Relaxed structures: RuCo3Ni2

Films of RuCo3Ni2 with (11-20) faces were cut to different thicknesses. Each has the bulk's composition, and bare surfaces. The in-plane lattice was held at the bulk's, and all atoms relaxed.

The (11-20) surface of RuCo3Ni2 (P3m1), 3.8 Å film, spin-polarized, relaxed in PBEsol:
18
Lattice="11.9526 0 0 0 4.3756 0 0 0 15.5265" pbc="T T F"
Ru 6.985 0.673 6.528
Co 2.968 0.675 6.638
Ni 10.972 0.665 6.633
Ni 1.011 3.7 6.635
Co 4.895 3.727 6.611
Co 9.028 3.701 6.633
Ni 1.011 1.531 7.763
Co 4.917 1.508 7.763
Co 9 1.52 7.763
Ni 10.985 2.829 7.763
Co 2.992 2.852 7.763
Ru 6.952 2.858 7.763
Co 2.968 0.675 8.888
Ni 10.972 0.665 8.893
Ni 1.011 3.7 8.892
Co 4.895 3.727 8.915
Co 9.028 3.701 8.894
Ru 6.985 0.673 8.998

The (11-20) surface of RuCo3Ni2 (P3m1), 5.1 Å film, spin-polarized, relaxed in PBEsol:
24
Lattice="11.9526 0 0 0 4.3756 0 0 0 16.7898" pbc="T T F"
Ru 6.978 0.701 6.511
Co 2.962 0.64 6.694
Ni 10.979 0.685 6.657
Ni 1.004 3.687 6.666
Co 4.891 3.711 6.655
Co 9.04 3.719 6.665
Ni 1.007 1.498 7.748
Co 4.908 1.493 7.734
Co 9.024 1.502 7.736
Co 2.967 2.863 7.736
Ru 6.972 2.885 7.666
Ni 10.982 2.868 7.755
Ni 10.982 0.68 9.035
Ni 1.007 3.686 9.041
Co 2.967 0.675 9.054
Ru 6.972 0.697 9.124
Co 4.908 3.681 9.056
Co 9.024 3.69 9.053
Ni 1.004 1.499 10.123
Co 4.891 1.524 10.135
Co 9.04 1.531 10.125
Co 2.962 2.828 10.096
Ni 10.979 2.873 10.133
Ru 6.978 2.889 10.279

The (11-20) surface of RuCo3Ni2 (P3m1), 6.3 Å film, spin-polarized, relaxed in PBEsol:
30
Lattice="11.9526 0 0 0 4.3756 0 0 0 18.053" pbc="T T F"
Ru 6.989 0.694 6.462
Co 4.865 3.711 6.634
Co 9.063 3.697 6.646
Co 2.945 0.683 6.683
Ni 10.992 0.693 6.688
Ni 1.008 3.682 6.692
Ru 6.973 2.888 7.625
Co 4.911 1.474 7.741
Co 9.005 1.49 7.748
Ni 1.01 1.509 7.79
Co 2.985 2.876 7.775
Ni 10.975 2.864 7.792
Co 2.989 0.721 9.027
Ru 6.975 0.736 9.027
Ni 10.955 0.706 9.027
Co 4.934 3.65 9.027
Co 8.978 3.637 9.027
Ni 1.02 3.664 9.027
Ni 1.01 1.509 10.263
Co 4.911 1.474 10.312
Co 9.005 1.49 10.306
Co 2.985 2.876 10.278
Ni 10.975 2.864 10.261
Ru 6.973 2.888 10.428
Co 2.945 0.683 11.37
Ni 10.992 0.693 11.365
Ni 1.008 3.682 11.361
Co 4.865 3.711 11.419
Co 9.063 3.697 11.407
Ru 6.989 0.694 11.591

The (11-20) surface of RuCo3Ni2 (P3m1), 7.6 Å film, spin-polarized, relaxed in PBEsol:
36
Lattice="11.9526 0 0 0 4.3756 0 0 0 19.3163" pbc="T T F"
Ru 6.989 0.713 6.431
Co 4.866 3.711 6.647
Co 2.943 0.68 6.709
Ni 11.001 0.689 6.704
Ni 0.999 3.682 6.712
Co 9.064 3.703 6.662
Ru 6.972 2.906 7.63
Co 4.915 1.471 7.734
Co 9.002 1.485 7.732
Ni 1.015 1.51 7.826
Co 2.98 2.884 7.778
Ni 10.971 2.86 7.82
Ru 6.972 0.728 9
Co 4.927 3.636 9.04
Co 8.99 3.637 9.04
Co 2.995 0.713 9.057
Ni 10.956 0.708 9.052
Ni 1.017 3.664 9.056
Co 4.927 1.448 10.276
Co 8.99 1.449 10.276
Ni 1.017 1.476 10.26
Co 2.995 2.901 10.26
Ru 6.972 2.916 10.316
Ni 10.956 2.896 10.264
Co 2.98 0.696 11.538
Ni 10.971 0.672 11.496
Ni 1.015 3.698 11.49
Co 4.915 3.659 11.582
Co 9.002 3.673 11.584
Ru 6.972 0.718 11.686
Ni 0.999 1.494 12.604
Co 2.943 2.868 12.607
Ni 11.001 2.877 12.613
Co 4.866 1.523 12.669
Co 9.064 1.515 12.654
Ru 6.989 2.9 12.886
